Relaxed structures: In2Ga2Sb3As

Biaxial strain was applied to In2Ga2Sb3As in the (0001) plane. Positive strain is tensile. The atoms and the rest of the lattice relaxed, so that the only stress is the imposed one.

In2Ga2Sb3As (P3m1), -3% biaxial strain in the (0001) plane, relaxed in r2SCAN (our DFT code):
{"group": "P3m1", "cell": {"a": 4.265, "c": 14.773}, "sites": [["As", "1a", 0, 0, 0.4424], ["Ga", "1c", "2/3", "1/3", 0.0044], ["Ga", "1c", "2/3", "1/3", 0.4914], ["In", "1a", 0, 0, 0.2636], ["In", "1a", 0, 0, 0.7514], ["Sb", "1a", 0, 0, 0.9423], ["Sb", "1c", "2/3", "1/3", 0.1831], ["Sb", "1c", "2/3", "1/3", 0.6713]]}

In2Ga2Sb3As (P3m1), -3% biaxial strain in the (0001) plane, relaxed in PBEsol (our DFT code):
{"group": "P3m1", "cell": {"a": 4.245, "c": 14.725}, "sites": [["As", "1a", 0, 0, 0.443], ["Ga", "1c", "2/3", "1/3", 0.0045], ["Ga", "1c", "2/3", "1/3", 0.4905], ["In", "1a", 0, 0, 0.2646], ["In", "1a", 0, 0, 0.7516], ["Sb", "1a", 0, 0, 0.942], ["Sb", "1c", "2/3", "1/3", 0.1831], ["Sb", "1c", "2/3", "1/3", 0.6707]]}

In2Ga2Sb3As (P3m1), -3% biaxial strain in the (0001) plane, relaxed in MS-PBEl (VASP):
{"group": "P3m1", "cell": {"a": 4.291, "c": 14.822}, "sites": [["As", "1a", 0, 0, 0.4427], ["Ga", "1c", "2/3", "1/3", 0.0035], ["Ga", "1c", "2/3", "1/3", 0.4911], ["In", "1a", 0, 0, 0.2634], ["In", "1a", 0, 0, 0.7518], ["Sb", "1a", 0, 0, 0.9421], ["Sb", "1c", "2/3", "1/3", 0.1832], ["Sb", "1c", "2/3", "1/3", 0.6722]]}

In2Ga2Sb3As (P3m1), -3% biaxial strain in the (0001) plane, relaxed in HSE06 (our DFT code):
{"group": "P3m1", "cell": {"a": 4.266, "c": 14.757}, "sites": [["As", "1a", 0, 0, 0.4423], ["Ga", "1c", "2/3", "1/3", 0.0043], ["Ga", "1c", "2/3", "1/3", 0.4915], ["In", "1a", 0, 0, 0.2634], ["In", "1a", 0, 0, 0.7513], ["Sb", "1a", 0, 0, 0.942], ["Sb", "1c", "2/3", "1/3", 0.1835], ["Sb", "1c", "2/3", "1/3", 0.6717]]}

In2Ga2Sb3As (P3m1), -3% biaxial strain in the (0001) plane, relaxed in LDA (CP2K):
{"group": "P3m1", "cell": {"a": 4.21, "c": 14.614}, "sites": [["As", "1a", 0, 0, 0.4429], ["Ga", "1c", "2/3", "1/3", 0.0043], ["Ga", "1c", "2/3", "1/3", 0.4908], ["In", "1a", 0, 0, 0.2643], ["In", "1a", 0, 0, 0.7517], ["Sb", "1a", 0, 0, 0.942], ["Sb", "1c", "2/3", "1/3", 0.183], ["Sb", "1c", "2/3", "1/3", 0.671]]}

In2Ga2Sb3As (P3m1), -1.5% biaxial strain in the (0001) plane, relaxed in r2SCAN (our DFT code):
{"group": "P3m1", "cell": {"a": 4.331, "c": 14.667}, "sites": [["As", "1a", 0, 0, 0.4429], ["Ga", "1c", "2/3", "1/3", 0.0037], ["Ga", "1c", "2/3", "1/3", 0.491], ["In", "1a", 0, 0, 0.2624], ["In", "1a", 0, 0, 0.7502], ["Sb", "1a", 0, 0, 0.9429], ["Sb", "1c", "2/3", "1/3", 0.1842], ["Sb", "1c", "2/3", "1/3", 0.6725]]}

In2Ga2Sb3As (P3m1), -1.5% biaxial strain in the (0001) plane, relaxed in PBEsol (our DFT code):
{"group": "P3m1", "cell": {"a": 4.31, "c": 14.603}, "sites": [["As", "1a", 0, 0, 0.4437], ["Ga", "1c", "2/3", "1/3", 0.0037], ["Ga", "1c", "2/3", "1/3", 0.4899], ["In", "1a", 0, 0, 0.2634], ["In", "1a", 0, 0, 0.7503], ["Sb", "1a", 0, 0, 0.9427], ["Sb", "1c", "2/3", "1/3", 0.1843], ["Sb", "1c", "2/3", "1/3", 0.672]]}

In2Ga2Sb3As (P3m1), -1.5% biaxial strain in the (0001) plane, relaxed in MS-PBEl (VASP):
{"group": "P3m1", "cell": {"a": 4.358, "c": 14.657}, "sites": [["As", "1a", 0, 0, 0.4436], ["Ga", "1c", "2/3", "1/3", 0.0027], ["Ga", "1c", "2/3", "1/3", 0.4901], ["In", "1a", 0, 0, 0.2622], ["In", "1a", 0, 0, 0.7501], ["Sb", "1a", 0, 0, 0.9431], ["Sb", "1c", "2/3", "1/3", 0.1847], ["Sb", "1c", "2/3", "1/3", 0.6734]]}

In2Ga2Sb3As (P3m1), -1.5% biaxial strain in the (0001) plane, relaxed in HSE06 (our DFT code):
{"group": "P3m1", "cell": {"a": 4.332, "c": 14.652}, "sites": [["As", "1a", 0, 0, 0.4427], ["Ga", "1c", "2/3", "1/3", 0.0036], ["Ga", "1c", "2/3", "1/3", 0.4911], ["In", "1a", 0, 0, 0.2621], ["In", "1a", 0, 0, 0.7501], ["Sb", "1a", 0, 0, 0.9427], ["Sb", "1c", "2/3", "1/3", 0.1846], ["Sb", "1c", "2/3", "1/3", 0.673]]}

In2Ga2Sb3As (P3m1), -1.5% biaxial strain in the (0001) plane, relaxed in LDA (CP2K):
{"group": "P3m1", "cell": {"a": 4.275, "c": 14.491}, "sites": [["As", "1a", 0, 0, 0.4436], ["Ga", "1c", "2/3", "1/3", 0.0035], ["Ga", "1c", "2/3", "1/3", 0.4903], ["In", "1a", 0, 0, 0.2631], ["In", "1a", 0, 0, 0.7504], ["Sb", "1a", 0, 0, 0.9427], ["Sb", "1c", "2/3", "1/3", 0.1842], ["Sb", "1c", "2/3", "1/3", 0.6723]]}

In2Ga2Sb3As (P3m1), +1.5% biaxial strain in the (0001) plane, relaxed in r2SCAN (our DFT code):
{"group": "P3m1", "cell": {"a": 4.463, "c": 14.472}, "sites": [["As", "1a", 0, 0, 0.4437], ["Ga", "1c", "2/3", "1/3", 0.0026], ["Ga", "1c", "2/3", "1/3", 0.4904], ["In", "1a", 0, 0, 0.2602], ["In", "1a", 0, 0, 0.7478], ["Sb", "1a", 0, 0, 0.944], ["Sb", "1c", "2/3", "1/3", 0.1864], ["Sb", "1c", "2/3", "1/3", 0.675]]}

In2Ga2Sb3As (P3m1), +1.5% biaxial strain in the (0001) plane, relaxed in PBEsol (our DFT code):
{"group": "P3m1", "cell": {"a": 4.442, "c": 14.386}, "sites": [["As", "1a", 0, 0, 0.4448], ["Ga", "1c", "2/3", "1/3", 0.0024], ["Ga", "1c", "2/3", "1/3", 0.489], ["In", "1a", 0, 0, 0.2611], ["In", "1a", 0, 0, 0.7477], ["Sb", "1a", 0, 0, 0.944], ["Sb", "1c", "2/3", "1/3", 0.1866], ["Sb", "1c", "2/3", "1/3", 0.6745]]}

In2Ga2Sb3As (P3m1), +1.5% biaxial strain in the (0001) plane, relaxed in HSE06 (our DFT code):
{"group": "P3m1", "cell": {"a": 4.464, "c": 14.46}, "sites": [["As", "1a", 0, 0, 0.4435], ["Ga", "1c", "2/3", "1/3", 0.0024], ["Ga", "1c", "2/3", "1/3", 0.4905], ["In", "1a", 0, 0, 0.2599], ["In", "1a", 0, 0, 0.7478], ["Sb", "1a", 0, 0, 0.9439], ["Sb", "1c", "2/3", "1/3", 0.1866], ["Sb", "1c", "2/3", "1/3", 0.6755]]}

In2Ga2Sb3As (P3m1), +1.5% biaxial strain in the (0001) plane, relaxed in LDA (CP2K):
{"group": "P3m1", "cell": {"a": 4.405, "c": 14.275}, "sites": [["As", "1a", 0, 0, 0.4447], ["Ga", "1c", "2/3", "1/3", 0.0023], ["Ga", "1c", "2/3", "1/3", 0.4894], ["In", "1a", 0, 0, 0.2608], ["In", "1a", 0, 0, 0.7478], ["Sb", "1a", 0, 0, 0.9439], ["Sb", "1c", "2/3", "1/3", 0.1865], ["Sb", "1c", "2/3", "1/3", 0.6748]]}

In2Ga2Sb3As (P3m1), +3% biaxial strain in the (0001) plane, relaxed in r2SCAN (our DFT code):
{"group": "P3m1", "cell": {"a": 4.529, "c": 14.382}, "sites": [["As", "1a", 0, 0, 0.4442], ["Ga", "1c", "2/3", "1/3", 0.0021], ["Ga", "1c", "2/3", "1/3", 0.49], ["In", "1a", 0, 0, 0.2592], ["In", "1a", 0, 0, 0.7466], ["Sb", "1a", 0, 0, 0.9445], ["Sb", "1c", "2/3", "1/3", 0.1874], ["Sb", "1c", "2/3", "1/3", 0.6761]]}

In2Ga2Sb3As (P3m1), +3% biaxial strain in the (0001) plane, relaxed in PBEsol (our DFT code):
{"group": "P3m1", "cell": {"a": 4.507, "c": 14.281}, "sites": [["As", "1a", 0, 0, 0.4454], ["Ga", "1c", "2/3", "1/3", 0.0017], ["Ga", "1c", "2/3", "1/3", 0.4886], ["In", "1a", 0, 0, 0.26], ["In", "1a", 0, 0, 0.7464], ["Sb", "1a", 0, 0, 0.9446], ["Sb", "1c", "2/3", "1/3", 0.1877], ["Sb", "1c", "2/3", "1/3", 0.6757]]}

In2Ga2Sb3As (P3m1), +3% biaxial strain in the (0001) plane, relaxed in MS-PBEl (VASP):
{"group": "P3m1", "cell": {"a": 4.557, "c": 14.433}, "sites": [["As", "1a", 0, 0, 0.445], ["Ga", "1c", "2/3", "1/3", 0.001], ["Ga", "1c", "2/3", "1/3", 0.4892], ["In", "1a", 0, 0, 0.2596], ["In", "1a", 0, 0, 0.7465], ["Sb", "1a", 0, 0, 0.9445], ["Sb", "1c", "2/3", "1/3", 0.1877], ["Sb", "1c", "2/3", "1/3", 0.6767]]}

In2Ga2Sb3As (P3m1), +3% biaxial strain in the (0001) plane, relaxed in HSE06 (our DFT code):
{"group": "P3m1", "cell": {"a": 4.53, "c": 14.371}, "sites": [["As", "1a", 0, 0, 0.4439], ["Ga", "1c", "2/3", "1/3", 0.0019], ["Ga", "1c", "2/3", "1/3", 0.4902], ["In", "1a", 0, 0, 0.2588], ["In", "1a", 0, 0, 0.7466], ["Sb", "1a", 0, 0, 0.9443], ["Sb", "1c", "2/3", "1/3", 0.1876], ["Sb", "1c", "2/3", "1/3", 0.6766]]}

In2Ga2Sb3As (P3m1), +3% biaxial strain in the (0001) plane, relaxed in LDA (CP2K):
{"group": "P3m1", "cell": {"a": 4.47, "c": 14.173}, "sites": [["As", "1a", 0, 0, 0.4453], ["Ga", "1c", "2/3", "1/3", 0.0016], ["Ga", "1c", "2/3", "1/3", 0.4889], ["In", "1a", 0, 0, 0.2597], ["In", "1a", 0, 0, 0.7465], ["Sb", "1a", 0, 0, 0.9445], ["Sb", "1c", "2/3", "1/3", 0.1876], ["Sb", "1c", "2/3", "1/3", 0.6759]]}

In2Ga2Sb3As (P3m1), +3% biaxial strain in the (0001) plane, other dimensions held, relaxed in r2SCAN (our DFT code):
{"group": "P3m1", "cell": {"a": 4.529, "c": 14.567}, "sites": [["As", "1a", 0, 0, 0.4434], ["Ga", "1c", "2/3", "1/3", 0.0026], ["Ga", "1c", "2/3", "1/3", 0.4906], ["In", "1a", 0, 0, 0.2595], ["In", "1a", 0, 0, 0.7471], ["Sb", "1a", 0, 0, 0.9441], ["Sb", "1c", "2/3", "1/3", 0.187], ["Sb", "1c", "2/3", "1/3", 0.6757]]}

In2Ga2Sb3As (P3m1), +3% biaxial strain in the (0001) plane, other dimensions held, relaxed in PBEsol (our DFT code):
{"group": "P3m1", "cell": {"a": 4.507, "c": 14.492}, "sites": [["As", "1a", 0, 0, 0.4444], ["Ga", "1c", "2/3", "1/3", 0.0024], ["Ga", "1c", "2/3", "1/3", 0.4894], ["In", "1a", 0, 0, 0.2603], ["In", "1a", 0, 0, 0.7471], ["Sb", "1a", 0, 0, 0.9441], ["Sb", "1c", "2/3", "1/3", 0.1871], ["Sb", "1c", "2/3", "1/3", 0.6754]]}

In2Ga2Sb3As (P3m1), +3% biaxial strain in the (0001) plane, other dimensions held, relaxed in MS-PBEl (VASP):
{"group": "P3m1", "cell": {"a": 4.557, "c": 14.552}, "sites": [["As", "1a", 0, 0, 0.4446], ["Ga", "1c", "2/3", "1/3", 0.0009], ["Ga", "1c", "2/3", "1/3", 0.4886], ["In", "1a", 0, 0, 0.2602], ["In", "1a", 0, 0, 0.7475], ["Sb", "1a", 0, 0, 0.9445], ["Sb", "1c", "2/3", "1/3", 0.1874], ["Sb", "1c", "2/3", "1/3", 0.6764]]}

In2Ga2Sb3As (P3m1), +3% biaxial strain in the (0001) plane, other dimensions held, relaxed in HSE06 (our DFT code):
{"group": "P3m1", "cell": {"a": 4.53, "c": 14.553}, "sites": [["As", "1a", 0, 0, 0.4431], ["Ga", "1c", "2/3", "1/3", 0.0025], ["Ga", "1c", "2/3", "1/3", 0.4907], ["In", "1a", 0, 0, 0.2592], ["In", "1a", 0, 0, 0.7472], ["Sb", "1a", 0, 0, 0.9439], ["Sb", "1c", "2/3", "1/3", 0.1872], ["Sb", "1c", "2/3", "1/3", 0.6762]]}

In2Ga2Sb3As (P3m1), +3% biaxial strain in the (0001) plane, other dimensions held, relaxed in LDA (CP2K):
{"group": "P3m1", "cell": {"a": 4.47, "c": 14.381}, "sites": [["As", "1a", 0, 0, 0.4443], ["Ga", "1c", "2/3", "1/3", 0.0023], ["Ga", "1c", "2/3", "1/3", 0.4897], ["In", "1a", 0, 0, 0.2601], ["In", "1a", 0, 0, 0.7471], ["Sb", "1a", 0, 0, 0.944], ["Sb", "1c", "2/3", "1/3", 0.187], ["Sb", "1c", "2/3", "1/3", 0.6755]]}
